Crystal record: YRh4Si6 (I-42m)

YRh4Si6 was derived from YRu4Sn6 (I-42m) by replacing Sn by Si, then replacing Ru by Rh.

We optimised the atoms and lattice with plane-wave r2SCAN in VASP, keeping the symmetry. We then ran the hybrid HSE06 (VASP) on the result. For comparison we relaxed it with the machine-learned potential PET-OMat-S and MS0 (VASP).

Computing times, on virtual CPUs of a shared Intel Xeon server
Method | k-points | One run
r2SCAN (VASP) | 7×7×7 | not given
r2SCAN (GPAW) | 7×7×7 | 2.9 min on 8 CPUs
rSCAN (VASP) | 7×7×7 | not given
MS0 (VASP) | 7×7×7 | not given
HSE06 (VASP) | 6×6×6 | not given
HSE12s (VASP) | 6×6×6 | not given
PET-OMat-S | n/a | under 1 s on 1 CPU
One run is the wall time to compute the 11-atom cell from scratch, at fixed geometry with those k-points, plus any analysis of its bands, orbitals and charges, which differs between methods. HSE06 (VASP) takes its exact exchange from every second k-point along each axis.

HSE06 tends to make a metal's bands too wide and its moments too large, so a GGA is often nearer to measurement. MS0 is the first meta-GGA “made simple”. The density of states is a broadened average over interpolated bands, and can be 20% or more from the value at the Fermi level itself.

{"space_group": "I-42m (No. 121)", "abc_angstrom": [6.385, 6.385, 8.691], "angles": [90, 90, 90], "sites": [["Y", "2a", 0, 0, 0], ["Rh", "8i", 0.3188, 0.3188, 0.093], ["Si", "4c", 0, 0.5, 0], ["Si", "8i", 0.1747, 0.1747, 0.3098]]}

Method | Formation energy (eV/atom) | Volume per atom (Å³) | Bulk modulus (GPa) | Density of states within 0.4 eV of E_F (states/eV per atom)
r2SCAN | −0.741 | 16.11 | n/a | 0.29
HSE06 | n/a | n/a | n/a | 0.23
PET-OMat-S | −0.686 | 16.35 | 152 | n/a
MS0 | −0.604 | 16.04 | n/a | 0.30

It has no band gap in r2SCAN, and the states at the Fermi level are mainly Rh d and Si p. It has none in HSE06 or HSE12s either.

At 0 K, PET-OMat-S finds no imaginary vibration at the zone centre.